Relaxed structures: TiCoAl

In TiCoAl, every Ti atom was replaced by Cu, Nb or Ta. Each began in the structure of TiCoAl, and the atoms and the lattice relaxed within its symmetry.

TiCoAl (P-62m), spin-polarized, relaxed in PBEsol (VASP):
{"group": "P-62m", "cell": {"a": 6.888, "c": 2.92}, "sites": [["Al", "3g", 0, 0.7267, 0.5], ["Co", "1a", 0, 0, 0], ["Co", "2d", "1/3", "2/3", 0.5], ["Ti", "3f", 0, 0.393, 0]]}

NbCoAl (P-62m), unstable to distortion according to a learned potential, relaxed in r2SCAN (GPAW):
{"group": "P-62m", "cell": {"a": 6.637, "c": 3.346}, "sites": [["Al", "3g", 0, 0.7442, 0.5], ["Co", "1a", 0, 0, 0], ["Co", "2d", "1/3", "2/3", 0.5], ["Nb", "3f", 0, 0.4024, 0]]}

CuCoAl (P-62m), held on the lattice of TiCoAl, spin-polarized, relaxed in PBEsol (VASP):
{"group": "P-62m", "cell": {"a": 6.888, "c": 2.92}, "sites": [["Al", "3g", 0, 0.7128, 0.5], ["Co", "1a", 0, 0, 0], ["Co", "2d", "1/3", "2/3", 0.5], ["Cu", "3f", 0, 0.3825, 0]]}
